Relaxed structures: ScTi2Zn6

Films of ScTi2Zn6 with (10-10) faces were cut to different thicknesses. Each has the bulk's composition, and bare surfaces. Indices refer to the conventional cell of the ordered crystal (P6/mmm). On the hexagonal axes of the simpler crystal in which Sc and Ti aren't told apart, (10-10) is of the type {11-20}. The in-plane lattice was held at the bulk's, and all atoms relaxed.

ScTi2Zn6 (P6/mmm), relaxed in PBEsol:
{"group": "P6/mmm", "cell": {"a": 7.338, "c": 2.936}, "sites": [["Sc", "1a", 0, 0, 0], ["Ti", "2c", "1/3", "2/3", 0], ["Zn", "6k", 0, 0.337, 0.5]]}

ScTi2Zn6 (P6/mmm), relaxed in r2SCAN+rVV10:
{"group": "P6/mmm", "cell": {"a": 7.342, "c": 2.963}, "sites": [["Sc", "1a", 0, 0, 0], ["Ti", "2c", "1/3", "2/3", 0], ["Zn", "6k", 0, 0.337, 0.5]]}

The (10-10) surface of ScTi2Zn6 (P6/mmm), 6.4 Å film, relaxed in r2SCAN:
9
Lattice="7.3647 0 0 0 2.9792 0 0 0 17.2832" pbc="T T F"
Zn 2.392 1.49 6.366
Zn 4.973 1.49 6.366
Ti 0 0 6.684
Sc 3.682 0 8.642
Zn 1.225 1.49 8.642
Zn 6.14 1.49 8.642
Ti 0 0 10.599
Zn 2.392 1.49 10.917
Zn 4.973 1.49 10.917

The (10-10) surface of ScTi2Zn6 (P6/mmm), 6.4 Å film, relaxed in PBEsol:
9
Lattice="7.3378 0 0 0 2.9359 0 0 0 17.2832" pbc="T T F"
Zn 2.381 1.468 6.366
Zn 4.957 1.468 6.366
Ti 0 0 6.696
Sc 3.669 0 8.642
Zn 1.227 1.468 8.642
Zn 6.11 1.468 8.642
Ti 0 0 10.587
Zn 2.381 1.468 10.917
Zn 4.957 1.468 10.917

The (10-10) surface of ScTi2Zn6 (P6/mmm), 6.4 Å film, relaxed in r2SCAN+rVV10:
9
Lattice="7.3424 0 0 0 2.9627 0 0 0 17.2832" pbc="T T F"
Zn 2.386 1.481 6.369
Zn 4.957 1.481 6.369
Ti 0 0 6.683
Sc 3.671 0 8.642
Zn 1.223 1.481 8.642
Zn 6.12 1.481 8.642
Ti 0 0 10.6
Zn 2.386 1.481 10.914
Zn 4.957 1.481 10.914

The (10-10) surface of ScTi2Zn6 (P6/mmm), 12.7 Å film, relaxed in r2SCAN:
18
Lattice="7.3647 0 0 0 2.9792 0 0 0 23.6379" pbc="T T F"
Zn 2.363 1.49 6.324
Zn 5.001 1.49 6.324
Ti 0 0 6.682
Sc 3.682 0 8.484
Zn 1.214 1.49 8.675
Zn 6.151 1.49 8.675
Ti 0 0 10.729
Zn 2.46 1.49 10.785
Zn 4.905 1.49 10.785
Ti 3.682 0 12.909
Zn 1.223 1.49 12.853
Zn 6.142 1.49 12.853
Zn 2.469 1.49 14.963
Zn 4.896 1.49 14.963
Sc 0 0 15.154
Ti 3.682 0 16.955
Zn 1.319 1.49 17.313
Zn 6.046 1.49 17.313

The (10-10) surface of ScTi2Zn6 (P6/mmm), 12.7 Å film, relaxed in PBEsol:
18
Lattice="7.3378 0 0 0 2.9359 0 0 0 23.6379" pbc="T T F"
Zn 2.355 1.468 6.337
Zn 4.983 1.468 6.337
Ti 0 0 6.705
Sc 3.669 0 8.485
Zn 1.212 1.468 8.685
Zn 6.126 1.468 8.685
Ti 0 0 10.736
Zn 2.451 1.468 10.786
Zn 4.887 1.468 10.786
Ti 3.669 0 12.902
Zn 1.218 1.468 12.852
Zn 6.119 1.468 12.852
Zn 2.457 1.468 14.953
Zn 4.881 1.468 14.953
Sc 0 0 15.153
Ti 3.669 0 16.933
Zn 1.314 1.468 17.301
Zn 6.023 1.468 17.301

The (10-10) surface of ScTi2Zn6 (P6/mmm), 12.7 Å film, relaxed in r2SCAN+rVV10:
18
Lattice="7.3424 0 0 0 2.9627 0 0 0 23.6379" pbc="T T F"
Zn 2.359 1.481 6.337
Zn 4.983 1.481 6.337
Ti 0 0 6.692
Sc 3.671 0 8.496
Zn 1.211 1.481 8.682
Zn 6.132 1.481 8.682
Ti 0 0 10.735
Zn 2.452 1.481 10.786
Zn 4.891 1.481 10.786
Ti 3.671 0 12.903
Zn 1.22 1.481 12.852
Zn 6.123 1.481 12.852
Zn 2.46 1.481 14.956
Zn 4.882 1.481 14.956
Sc 0 0 15.142
Ti 3.671 0 16.946
Zn 1.312 1.481 17.301
Zn 6.031 1.481 17.301

The (10-10) surface of ScTi2Zn6 (P6/mmm), 19.1 Å film, relaxed in r2SCAN:
27
Lattice="7.3647 0 0 0 2.9792 0 0 0 29.9927" pbc="T T F"
Zn 2.362 1.49 6.317
Zn 5.002 1.49 6.317
Ti 0 0 6.677
Sc 3.682 0 8.472
Zn 1.212 1.49 8.669
Zn 6.152 1.49 8.669
Ti 0 0 10.742
Zn 2.461 1.49 10.769
Zn 4.903 1.49 10.769
Zn 1.242 1.49 12.84
Zn 6.122 1.49 12.84
Ti 3.682 0 12.896
Sc 0 0 14.996
Zn 2.479 1.49 14.996
Zn 4.885 1.49 14.996
Ti 3.682 0 17.096
Zn 1.242 1.49 17.153
Zn 6.122 1.49 17.153
Zn 2.461 1.49 19.224
Zn 4.903 1.49 19.224
Ti 0 0 19.251
Zn 1.212 1.49 21.323
Zn 6.152 1.49 21.323
Sc 3.682 0 21.521
Ti 0 0 23.315
Zn 2.362 1.49 23.676
Zn 5.002 1.49 23.676

The (10-10) surface of ScTi2Zn6 (P6/mmm), 19.1 Å film, relaxed in PBEsol:
27
Lattice="7.3378 0 0 0 2.9359 0 0 0 29.9927" pbc="T T F"
Zn 2.353 1.468 6.339
Zn 4.985 1.468 6.339
Ti 0 0 6.708
Sc 3.669 0 8.483
Zn 1.21 1.468 8.69
Zn 6.127 1.468 8.69
Ti 0 0 10.759
Zn 2.453 1.468 10.781
Zn 4.885 1.468 10.781
Zn 1.238 1.468 12.848
Zn 6.1 1.468 12.848
Ti 3.669 0 12.904
Sc 0 0 14.996
Zn 2.469 1.468 14.996
Zn 4.869 1.468 14.996
Ti 3.669 0 17.089
Zn 1.238 1.468 17.145
Zn 6.1 1.468 17.145
Ti 0 0 19.233
Zn 2.453 1.468 19.211
Zn 4.885 1.468 19.211
Zn 1.21 1.468 21.303
Zn 6.127 1.468 21.303
Sc 3.669 0 21.51
Ti 0 0 23.285
Zn 2.353 1.468 23.653
Zn 4.985 1.468 23.653

The (10-10) surface of ScTi2Zn6 (P6/mmm), 19.1 Å film, relaxed in r2SCAN+rVV10:
27
Lattice="7.3424 0 0 0 2.9627 0 0 0 29.9927" pbc="T T F"
Zn 2.358 1.481 6.338
Zn 4.984 1.481 6.338
Ti 0 0 6.695
Sc 3.671 0 8.493
Zn 1.209 1.481 8.685
Zn 6.133 1.481 8.685
Ti 0 0 10.756
Zn 2.454 1.481 10.78
Zn 4.888 1.481 10.78
Zn 1.239 1.481 12.847
Zn 6.104 1.481 12.847
Ti 3.671 0 12.902
Sc 0 0 14.996
Zn 2.471 1.481 14.996
Zn 4.871 1.481 14.996
Ti 3.671 0 17.091
Zn 1.239 1.481 17.146
Zn 6.104 1.481 17.146
Ti 0 0 19.236
Zn 2.454 1.481 19.213
Zn 4.888 1.481 19.213
Zn 1.209 1.481 21.308
Zn 6.133 1.481 21.308
Sc 3.671 0 21.5
Ti 0 0 23.298
Zn 2.358 1.481 23.655
Zn 4.984 1.481 23.655
